Computed properties of Ti4CAs (I-4m2)

This crystal was derived from Ti4CN (I-4m2; itself made from Ti2N by substitution) by replacing N by As.

GPAW relaxed the cell in PBEsol, with GPAW's PBE PAW data sets, plane waves to 850 eV, Gaussian smearing of 0.1 eV. A copy was also relaxed with the machine-learned potential SevenNet-l3i5 and PBE (VASP).

Computing times, on virtual CPUs of a shared server
Method | k-points | One run
PBEsol (GPAW) | 12×12×12 | 4 min on 8 CPUs
PBE (VASP) | 12×12×12 | not given
r2SCAN (VASP) | 12×12×12 | not given
SevenNet-l3i5 | n/a | under 1 s on 1 CPU
One run is the wall time to compute the 6-atom cell from scratch, at fixed geometry with those k-points, plus any analysis of its bands, orbitals and charges, which differs between methods.

A machine-learned potential finds that this structure, once disturbed, distorts and gains at least 195 meV per atom. The density of states is a broadened average over interpolated bands, and can be 20% or more from the value at the Fermi level itself. The formation energy's elemental references include diamond-cubic C.

data_Ti4CAs
_symmetry_space_group_name_H-M 'I-4m2'
_symmetry_Int_Tables_number 119
_cell_length_a 4.606
_cell_length_b 4.606
_cell_length_c 9.149
_cell_angle_alpha 90
_cell_angle_beta 90
_cell_angle_gamma 90
loop_
_atom_site_label
_atom_site_fract_x
_atom_site_fract_y
_atom_site_fract_z
C1 0 0 0
As1 0 0.5 0.25
Ti1 0.5 0 0.0135
Ti2 0 0 0.221

At 0 K, SevenNet-l3i5 finds it unstable, with imaginary vibration at the zone centre (down to 41i cm⁻¹).

Property | Method and value
Formation energy (eV/atom) | PBEsol gives −0.265, SevenNet-l3i5 gives −0.386, PBE gives −0.251
Volume per atom (Å³) | PBEsol gives 16.18, SevenNet-l3i5 gives 15.84, PBE gives 16.78
Density of states at E_F (states/eV per atom) | PBEsol gives 0.92, PBE gives 0.94

It has no band gap in PBEsol, and the states at the Fermi level are mainly Ti d.